Relaxed structures: Ba2Bi2NiTe2O12

In Ba2Bi2NiTe2O12, a fraction x of the Ba atoms was replaced by Sr. Every composition used one cell of 19 atoms with 2 of these sites, and the atoms and the lattice relaxed.

Ba2Bi2NiTe2O12 (R-3), spin-polarized, relaxed in HSE06 (VASP):
{"group": "R-3", "cell": {"a": 5.639, "c": 28.137}, "sites": [["Ba", "6c", 0, 0, 0.1329], ["Bi", "6c", 0, 0, 0.2773], ["Ni", "3a", 0, 0, 0], ["O", "18f", 0.0039, 0.4636, 0.1151], ["O", "18f", 0.0132, 0.4389, 0.2924], ["Te", "6c", 0, 0, 0.4112]]}

Ba2Bi2NiTe2O12 (R-3), spin-polarized, relaxed in PBEsol (VASP):
{"group": "R-3", "cell": {"a": 5.658, "c": 27.479}, "sites": [["Ba", "6c", 0, 0, 0.1327], ["Bi", "6c", 0, 0, 0.2805], ["Ni", "3a", 0, 0, 0], ["O", "18f", 0.0004, 0.4607, 0.8837], ["O", "18f", 0.0111, 0.5781, 0.2941], ["Te", "6c", 0, 0, 0.4123]]}

Ba2Bi2NiTe2O12 (R-3), spin-polarized, relaxed in r2SCAN (VASP):
{"group": "R-3", "cell": {"a": 5.659, "c": 27.888}, "sites": [["Ba", "6c", 0, 0, 0.1332], ["Bi", "6c", 0, 0, 0.279], ["Ni", "3a", 0, 0, 0], ["O", "18f", 0.0029, 0.4644, 0.1156], ["O", "18f", 0.0133, 0.4388, 0.2932], ["Te", "6c", 0, 0, 0.4117]]}

BaSrBi2NiTe2O12 (R3), spin-polarized, relaxed in PBEsol (VASP):
{"group": "R3", "cell": {"a": 5.636, "c": 27.046}, "sites": [["Ba", "3a", 0, 0, 0.1331], ["Bi", "3a", 0, 0, 0.2807], ["Bi", "3a", 0, 0, 0.7194], ["Ni", "3a", 0, 0, 0.9993], ["O", "9b", 0.0005, 0.5604, 0.8825], ["O", "9b", 0.0126, 0.4294, 0.2934], ["O", "9b", 0.1009, 0.7566, 0.0399], ["O", "9b", 0.131, 0.3368, 0.4516], ["Sr", "3a", 0, 0, 0.8654], ["Te", "3a", 0, 0, 0.4141], ["Te", "3a", 0, 0, 0.586]]}

BaSrBi2NiTe2O12 (R3), spin-polarized, relaxed in r2SCAN (VASP):
{"group": "R3", "cell": {"a": 5.634, "c": 27.417}, "sites": [["Ba", "3a", 0, 0, 0.1339], ["Bi", "3a", 0, 0, 0.2792], ["Bi", "3a", 0, 0, 0.7215], ["Ni", "3a", 0, 0, 0.9994], ["O", "9b", 0.0132, 0.4339, 0.2921], ["O", "9b", 0.107, 0.7606, 0.0408], ["O", "9b", 0.1116, 0.7756, 0.2162], ["O", "9b", 0.1324, 0.3336, 0.451], ["Sr", "3a", 0, 0, 0.8661], ["Te", "3a", 0, 0, 0.4134], ["Te", "3a", 0, 0, 0.5863]]}

Sr2Bi2NiTe2O12 (R-3), spin-polarized, relaxed in PBEsol (VASP):
{"group": "R-3", "cell": {"a": 5.608, "c": 26.625}, "sites": [["Bi", "6c", 0, 0, 0.2802], ["Ni", "3a", 0, 0, 0], ["O", "18f", 0.0045, 0.559, 0.8804], ["O", "18f", 0.0105, 0.4308, 0.2922], ["Sr", "6c", 0, 0, 0.1346], ["Te", "6c", 0, 0, 0.4159]]}

Sr2Bi2NiTe2O12 (R-3), spin-polarized, relaxed in r2SCAN (VASP):
{"group": "R-3", "cell": {"a": 5.602, "c": 26.942}, "sites": [["Bi", "6c", 0, 0, 0.2784], ["Ni", "3a", 0, 0, 0], ["O", "18f", 0.0014, 0.5536, 0.8806], ["O", "18f", 0.0118, 0.4359, 0.291], ["Sr", "6c", 0, 0, 0.1347], ["Te", "6c", 0, 0, 0.4157]]}
